Computed properties of Na2Ca2PAs (P4mm)

This crystal was built from K2Ca2PAs (P4mm) by replacing K by Na.

Structure relaxed by HSE06 in the program VASP. Also run on that structure: MS2 (GPAW). Relaxed separately: r2SCAN (VASP) and the machine-learned potential PET-OMat-S.

Computing times, on virtual CPUs of a shared Intel Xeon server
Method | k-points | One run
HSE06 (VASP) | 5×5×3 | not given
r2SCAN (VASP) | 6×6×4 | not given
MS2 (GPAW) | 6×6×4 | 3.1 min on 2 CPUs
r2SCANh (VASP) | 3×3×2 | not given
PET-OMat-S | n/a | under 1 s on 1 CPU
One run is the wall time to compute the 6-atom cell from scratch, at fixed geometry with those k-points, plus any analysis of its bands, orbitals and charges, which differs between methods. Semilocal runs correct the energies, forces and stresses of HSE06 (VASP) for a coarse k-mesh, and a single run's time leaves them out.

A machine-learned potential finds that this structure, once disturbed, distorts and gains at least 55 meV per atom. The formation energy's elemental references include orthorhombic P.

Property | Method and value
Band gap (eV) | HSE06 gives 1.82, r2SCAN gives 1.72, MS2 gives 1.56
Formation energy (eV/atom) | HSE06 gives −0.805, r2SCAN gives −0.890, PET-OMat-S gives −0.735
Volume per atom (Å³) | HSE06 gives 29.34, r2SCAN gives 29.15, PET-OMat-S gives 29.53
Highest TO phonon at Γ (cm⁻¹) | PET-OMat-S gives 246

In HSE06 the gap is indirect.

At 0 K, PBEsol in the program VASP finds it unstable, with imaginary vibration at the zone centre (down to 52i cm⁻¹).

The crystal is tetragonal (P4mm). Its primitive cell in POSCAR format:
Na2Ca2PAs
1.0
5.0092 0 0
0 5.0092 0
0 0 7.0158
P Na Ca As
1 2 2 1
Direct
0.5 0.5 0.8265
0 0 0.0172
0.5 0.5 0.2249
0.5 0 0.6301
0 0.5 0.6301
0 0 0.4173